Relaxed structures: BiGaSe3

Films of BiGaSe3 were cut with (001), (010) or (110) faces. Each has the bulk's composition, and bare surfaces. Indices refer to the conventional cell of the ordered crystal (P21/m). The in-plane lattice was held at the bulk's, and all atoms relaxed.

BiGaSe3 (P21/m), relaxed in HSE06:
{"group": "P2_1/m", "cell": {"a": 7.828, "b": 3.922, "c": 10.232, "beta": 91.02}, "sites": [["Bi", "2e", 0.2142, 0.75, 0.0606], ["Ga", "2e", 0.4554, 0.75, 0.6223], ["Se", "2e", 0.005, 0.25, 0.1719], ["Se", "2e", 0.3006, 0.25, 0.5297], ["Se", "2e", 0.4926, 0.25, 0.1528]]}

BiGaSe3 (P21/m), relaxed in r2SCAN:
{"group": "P2_1/m", "cell": {"a": 7.79, "b": 3.922, "c": 10.174, "beta": 90.19}, "sites": [["Bi", "2e", 0.2128, 0.75, 0.063], ["Ga", "2e", 0.4529, 0.75, 0.622], ["Se", "2e", 0.0026, 0.75, 0.8249], ["Se", "2e", 0.2978, 0.25, 0.5304], ["Se", "2e", 0.4928, 0.25, 0.1532]]}

The (001) surface of BiGaSe3 (P21/m), 20.0 Å film, relaxed in HSE06:
20
Lattice="3.9239 0 0 0 7.8185 0 0 0 31.7706" pbc="T T F"
Bi 0.981 5.869 6.746
Se 2.943 3.695 7.193
Se 2.943 7.3 7.946
Ga 2.943 3.283 9.5
Se 0.981 2.034 10.357
Se 2.943 5.107 11.176
Ga 0.981 3.856 12.047
Se 0.981 7.342 14.136
Se 0.981 3.352 14.323
Bi 2.943 1.184 15.271
Bi 0.981 5.658 16.499
Se 2.943 3.489 17.448
Se 2.943 7.318 17.635
Ga 2.943 2.985 19.724
Se 0.981 1.734 20.595
Se 2.943 4.808 21.413
Ga 0.981 3.558 22.271
Se 0.981 7.36 23.825
Se 0.981 3.146 24.577
Bi 2.943 0.972 25.024

The (001) surface of BiGaSe3 (P21/m), 20.0 Å film, relaxed in PBEsol:
20
Lattice="3.9007 0 0 0 7.671 0 0 0 31.7706" pbc="T T F"
Bi 0.975 6.083 7.06
Se 2.925 3.88 7.31
Se 2.925 7.422 8.404
Ga 2.925 3.388 9.605
Se 0.975 2.107 10.429
Se 2.925 5.205 11.296
Ga 0.975 3.923 12.137
Se 0.975 7.125 14.1
Se 0.975 3.319 14.393
Bi 2.925 1.15 15.25
Bi 0.975 5.563 16.521
Se 2.925 3.394 17.378
Se 2.925 7.258 17.671
Ga 2.925 2.79 19.633
Se 0.975 1.507 20.475
Se 2.925 4.606 21.342
Ga 0.975 3.325 22.166
Se 0.975 6.961 23.367
Se 0.975 2.832 24.46
Bi 2.925 0.63 24.711

The (001) surface of BiGaSe3 (P21/m), 20.0 Å film, relaxed in r2SCAN:
20
Lattice="3.9214 0 0 0 7.7882 0 0 0 31.7706" pbc="T T F"
Bi 0.98 5.893 6.819
Se 2.941 3.691 7.229
Se 2.941 7.328 8.043
Ga 2.941 3.262 9.529
Se 0.98 2.014 10.391
Se 2.941 5.114 11.184
Ga 0.98 3.865 12.057
Se 0.98 7.283 14.109
Se 0.98 3.353 14.324
Bi 2.941 1.175 15.251
Bi 0.98 5.64 16.52
Se 2.941 3.462 17.447
Se 2.941 7.32 17.661
Ga 2.941 2.95 19.714
Se 0.98 1.701 20.587
Se 2.941 4.801 21.379
Ga 0.98 3.553 22.242
Se 0.98 7.275 23.728
Se 0.98 3.124 24.541
Bi 2.941 0.922 24.951

The (010) surface of BiGaSe3 (P21/m), 11.7 Å film, relaxed in HSE06:
30
Lattice="10.2211 0.3104 0 -0.136 7.822 0 0 0 22.7516" pbc="T T F"
Se 1.219 4.659 5.82
Bi 9.503 3.154 6.392
Se 1.367 1.292 6.837
Se 4.588 6.087 6.972
Ga 2.977 4.376 7.459
Bi 0.251 6.95 8.11
Se 4.682 2.692 8.235
Ga 6.043 4.762 8.299
Se 8.272 0.758 8.53
Se 8.453 4.599 8.519
Se 1.715 4.245 9.681
Se 1.616 0.156 10.425
Ga 3.914 3.692 10.355
Bi 9.539 2.049 10.536
Se 5.372 5.715 10.541
Se 4.714 2.417 12.211
Bi 0.546 6.083 12.216
Se 8.469 7.976 12.327
Ga 6.171 4.44 12.397
Se 8.37 3.887 13.071
Se 1.632 3.533 14.232
Se 1.813 7.374 14.222
Ga 4.042 3.37 14.452
Se 5.403 5.44 14.517
Bi 9.834 1.183 14.642
Ga 7.109 3.756 15.292
Se 5.497 2.045 15.78
Se 8.718 6.84 15.915
Bi 0.582 4.978 16.36
Se 8.866 3.474 16.931

The (010) surface of BiGaSe3 (P21/m), 11.7 Å film, relaxed in r2SCAN:
30
Lattice="10.1715 0.2598 0 -0.1731 7.7889 0 0 0 22.7516" pbc="T T F"
Se 1.142 4.79 5.905
Bi 9.377 3.131 6.53
Se 1.367 1.351 6.768
Se 4.504 6.295 7.12
Ga 2.939 4.517 7.476
Bi 0.23 6.994 8.101
Se 4.656 2.818 8.163
Ga 5.973 4.917 8.387
Se 8.223 0.874 8.461
Se 8.364 4.698 8.654
Se 1.668 4.221 9.713
Ga 3.876 3.667 10.344
Se 1.655 0.232 10.475
Bi 9.47 2.034 10.617
Se 5.25 5.743 10.657
Se 4.748 2.306 12.094
Bi 0.529 6.015 12.135
Se 8.344 7.816 12.277
Ga 6.122 4.382 12.408
Se 8.331 3.828 13.038
Se 1.634 3.35 14.097
Se 1.776 7.174 14.291
Ga 4.026 3.132 14.365
Se 5.343 5.231 14.588
Bi 9.768 1.055 14.651
Ga 7.06 3.532 15.275
Se 5.494 1.753 15.631
Se 8.631 6.698 15.983
Bi 0.622 4.918 16.222
Se 8.856 3.259 16.847

The (110) surface of BiGaSe3 (P21/m), 13.9 Å film, relaxed in HSE06:
40
Lattice="10.2208 0.2764 0 -0.1361 8.7508 0 0 0 26.6011" pbc="T T F"
Se 5.012 1.72 6.478
Se 8.861 3.315 6.572
Se 1.375 8.424 6.814
Ga 6.72 2.983 7.362
Bi 0.309 6.356 8.066
Bi 10.192 1.653 8.294
Ga 3.977 2.346 8.529
Se 1.868 3.362 8.663
Se 8.3 7.858 8.985
Se 5.639 4.128 9.231
Se 4.8 0.563 10.085
Se 1.523 6.671 10.52
Se 8.587 2.319 10.924
Ga 6.249 2.418 10.868
Bi 9.383 8.344 11.515
Bi 0.466 4.281 11.61
Ga 3.733 0.922 12.246
Se 1.448 1.393 12.271
Se 8.293 5.799 12.474
Se 5.202 2.772 13.06
Se 4.551 7.793 13.541
Se 1.46 4.766 14.128
Se 8.441 0.421 14.33
Ga 6.156 0.892 14.355
Bi 9.288 6.284 14.991
Bi 0.37 2.221 15.086
Ga 3.504 8.147 15.733
Se 1.166 8.246 15.677
Se 8.23 3.894 16.081
Se 5.089 1.251 16.516
Se 4.114 6.437 17.37
Se 1.453 2.707 17.617
Se 7.885 7.203 17.938
Ga 5.776 8.219 18.072
Bi 9.918 0.437 18.307
Bi 9.444 4.209 18.535
Ga 3.033 7.582 19.239
Se 8.378 2.141 19.787
Se 0.892 7.25 20.029
Se 4.742 8.845 20.124

The (110) surface of BiGaSe3 (P21/m), 13.9 Å film, relaxed in PBEsol:
40
Lattice="10.0332 0.0008 0 -0.3657 8.598 0 0 0 26.6011" pbc="T T F"
Se 4.817 1.879 6.554
Se 8.546 3.712 6.71
Se 1.374 8.52 7.041
Ga 6.427 3.259 7.474
Bi 9.729 1.471 8.09
Bi 0.288 6.294 8.077
Ga 3.734 2.282 8.63
Se 7.971 7.405 8.847
Se 1.622 3.319 8.874
Se 5.325 4.131 9.456
Se 4.598 0.46 10.077
Se 1.401 6.619 10.615
Se 8.431 2.045 10.742
Ga 6.09 2.285 10.849
Bi 8.985 7.877 11.435
Bi 0.397 4.171 11.658
Ga 3.617 0.835 12.279
Se 1.343 1.342 12.422
Se 7.943 5.354 12.373
Se 5.157 2.626 13.093
Se 4.144 7.491 13.508
Se 8.324 0.177 14.179
Se 1.359 4.764 14.228
Ga 6.05 0.685 14.322
Bi 8.904 5.947 14.943
Bi 0.316 2.24 15.166
Ga 3.211 7.833 15.752
Se 0.87 8.072 15.859
Se 7.9 3.499 15.986
Se 5.069 1.06 16.524
Se 3.977 5.987 17.145
Se 7.68 6.799 17.727
Se 1.33 2.712 17.754
Ga 5.567 7.836 17.971
Bi 9.971 0.049 18.511
Bi 9.013 3.824 18.524
Ga 2.874 6.859 19.127
Se 7.927 1.598 19.56
Se 0.755 6.406 19.891
Se 4.484 8.239 20.047

The (110) surface of BiGaSe3 (P21/m), 13.9 Å film, relaxed in r2SCAN:
40
Lattice="10.1715 0.2315 0 -0.1731 8.7202 0 0 0 26.6011" pbc="T T F"
Se 4.929 1.755 6.495
Se 8.713 3.459 6.562
Se 1.342 8.405 6.786
Ga 6.593 3.082 7.368
Bi 0.282 6.307 8.019
Bi 10.005 1.599 8.181
Ga 3.896 2.315 8.563
Se 1.774 3.296 8.728
Se 8.174 7.725 8.911
Se 5.511 4.147 9.279
Se 4.75 0.533 10.09
Se 1.49 6.648 10.503
Se 8.528 2.277 10.827
Ga 6.194 2.408 10.854
Bi 9.261 8.23 11.462
Bi 0.46 4.23 11.614
Ga 3.704 0.901 12.26
Se 1.425 1.354 12.341
Se 8.197 5.703 12.451
Se 5.181 2.756 13.06
Se 4.481 7.729 13.541
Se 1.465 4.782 14.15
Se 8.41 0.412 14.26
Ga 6.131 0.864 14.341
Bi 9.202 6.255 14.987
Bi 0.401 2.255 15.139
Ga 3.468 8.078 15.747
Se 1.134 8.209 15.774
Se 8.172 3.838 16.099
Se 5.085 1.232 16.511
Se 4.151 6.339 17.322
Se 1.488 2.76 17.69
Se 7.888 7.19 17.873
Ga 5.766 8.17 18.038
Bi 10.002 0.398 18.42
Bi 9.38 4.179 18.582
Ga 3.069 7.404 19.233
Se 8.32 2.081 19.815
Se 0.949 7.027 20.039
Se 4.733 8.73 20.106
